Relaxed structures: SnSe2

In SnSe2, a fraction x of the Sn atoms was replaced by V. Every composition used one cell of 12 atoms with 4 of these sites, and the atoms and the lattice relaxed.

SnSe2 (P-3m1), relaxed in BEEF-vdW (VASP):
{"group": "P-3m1", "cell": {"a": 3.903, "c": 6.746}, "sites": [["Se", "2d", "1/3", "2/3", 0.2372], ["Sn", "1a", 0, 0, 0]]}

VSn3Se8 (P-3m1), spin-polarized, relaxed in rev-vdW-DF2 (VASP):
{"group": "P-3m1", "cell": {"a": 7.681, "c": 5.746}, "sites": [["Se", "2d", "1/3", "2/3", 0.7185], ["Se", "6i", 0.1536, 0.3071, 0.2618], ["Sn", "3e", 0, 0.5, 0], ["V", "1a", 0, 0, 0]]}

VSn3Se8 (P-3m1), spin-polarized, relaxed in BEEF-vdW (VASP):
{"group": "P-3m1", "cell": {"a": 7.745, "c": 6.123}, "sites": [["Se", "2d", "1/3", "2/3", 0.7371], ["Se", "6i", 0.1552, 0.3104, 0.2472], ["Sn", "3e", 0, 0.5, 0], ["V", "1a", 0, 0, 0]]}

VSnSe4 (P2/m), spin-polarized, relaxed in r2SCAN+D3(BJ) (VASP):
{"group": "P2/m", "cell": {"a": 5.877, "b": 3.615, "c": 6.579, "beta": 90.21}, "sites": [["Se", "2m", 0.2587, 0, 0.3096], ["Se", "2n", 0.2507, 0.5, 0.8469], ["Sn", "1f", 0, 0.5, 0.5], ["V", "1a", 0, 0, 0]]}

VSnSe4 (P2/m), spin-polarized, relaxed in BEEF-vdW (VASP):
{"group": "P2/m", "cell": {"a": 6.473, "b": 3.594, "c": 6.711, "beta": 91.68}, "sites": [["Se", "2m", 0.2428, 0, 0.302], ["Se", "2n", 0.2323, 0.5, 0.8528], ["Sn", "1f", 0, 0.5, 0.5], ["V", "1a", 0, 0, 0]]}

V3SnSe8 (P-3m1), spin-polarized, unstable to distortion according to a learned potential, relaxed in rev-vdW-DF2 (VASP):
{"group": "P-3m1", "cell": {"a": 7.145, "c": 5.89}, "sites": [["Se", "2d", "1/3", "2/3", 0.7491], ["Se", "6i", 0.1785, 0.3569, 0.262], ["Sn", "1a", 0, 0, 0], ["V", "3e", 0, 0.5, 0]]}

V3SnSe8 (P-3m1), spin-polarized, unstable to distortion according to a learned potential, relaxed in BEEF-vdW (VASP):
{"group": "P-3m1", "cell": {"a": 7.197, "c": 6.452}, "sites": [["Se", "2d", "1/3", "2/3", 0.769], ["Se", "6i", 0.1779, 0.3559, 0.2418], ["Sn", "1a", 0, 0, 0], ["V", "3e", 0, 0.5, 0]]}

VSe2 (P-3m1), spin-polarized, relaxed in r2SCAN+D3(BJ) (VASP):
{"group": "P-3m1", "cell": {"a": 3.404, "c": 6.073}, "sites": [["Se", "2d", "1/3", "2/3", 0.7482], ["V", "1a", 0, 0, 0]]}

VSe2 (P-3m1), spin-polarized, relaxed in BEEF-vdW (VASP) (doubtful):
{"group": "P-3m1", "cell": {"a": 3.386, "c": 6.566}, "sites": [["Se", "2d", "1/3", "2/3", 0.2389], ["V", "1a", 0, 0, 0]]}
